Tetragonal RhPt2Ni2Al5 from first principles

The starting structure is that of NiAl (Pm-3m), with 2/5 of the Ni replaced by Pt and 1/5 of the Ni replaced by Rh in one ordered arrangement.

How was it computed?
The geometry is from r2SCAN (our DFT code, 500 eV cutoff) under symmetry constraints. Single-point runs followed with the hybrid HSE06 (our DFT code). Values from PBEsol (our DFT code) and the machine-learned potential PET-OMat-S follow a separate relaxation.

Computing times, on virtual CPUs of a shared AMD EPYC server
Method | k-points | One run
r2SCAN (our DFT code) | 10×10×2 | 55 s on 1 CPU
r2SCAN (VASP) | 10×10×2 | not given
PBEsol (our DFT code) | 10×10×2 | 27 s on 1 CPU
r2SCAN+rVV10 (our DFT code) | 10×10×2 | 31 s on 1 CPU
HSE06 (our DFT code) | 10×10×2 | 40 s on 4 CPUs
HSEsol+SOC (our DFT code) | 10×10×2 | 70 s on 16 CPUs
PET-OMat-S | n/a | under 1 s on 1 CPU
PBEsol+DMFT (w2dynamics) | 12×12×2 | not given
One run is the wall time to compute the 10-atom cell from scratch, at fixed geometry with those k-points, plus any analysis of its bands, orbitals and charges, which differs between methods. DMFT's k-points and times are for primitive cells, which can have fewer atoms, and one run covers its bands and all the iterations of its loop.

The properties listed below are for a state with no moment on Ni. HSE06 tends to make a metal's bands too wide and its moments too large, so a GGA is often nearer to measurement. The density of states is a broadened average over interpolated bands, and can be 20% or more from the value at the Fermi level itself.

What does the calculation predict?
Property | Method and value
Formation energy (eV/atom) | r2SCAN gives −0.888, PBEsol gives −0.853, PET-OMat-S gives −0.843
Volume per atom (Å³) | r2SCAN gives 13.12, PBEsol gives 13.07, PET-OMat-S gives 13.42
Bulk modulus (GPa) | PBEsol gives 191, PET-OMat-S gives 173
Density of states at E_F (states/eV per atom) | r2SCAN gives 0.35, HSE06 gives 0.28, PBEsol gives 0.37
Highest phonon at Γ (cm⁻¹) | PBEsol gives 399, PET-OMat-S gives 369

It has no band gap in r2SCAN. It has none in HSE06 or HSEsol+SOC either. Dynamical mean-field theory (PBEsol+DMFT in w2dynamics; U = 8.5 eV and J = 0.93 eV on Ni d; U = 4.5 eV and J = 0.67 eV on Rh d) describes the paramagnet at 600 K. Such results depend on U and J. The paramagnet is a Fermi liquid. It has a mass enhancement of 1.1 and no large unscreened d moment.

What is known of its stability?
At 0 K, PBEsol finds no imaginary vibration at the zone centre, though PET-OMat-S finds it unstable, with imaginary vibration in a supercell of 40 atoms (down to 35i cm⁻¹).

Where are the atoms?
The crystal is tetragonal (P4/mmm). Its primitive cell in POSCAR format:
RhPt2Ni2Al5
1.0
2.9452 0 0
0 2.9452 0
0 0 15.1294
Al Ni Rh Pt
5 2 1 2
Direct
0.5 0.5 0.7167
0.5 0.5 0.5
0.5 0.5 0.2833
0.5 0.5 0.1003
0.5 0.5 0.8997
0 0 0.8083
0 0 0.1917
0 0 0
0 0 0.6086
0 0 0.3914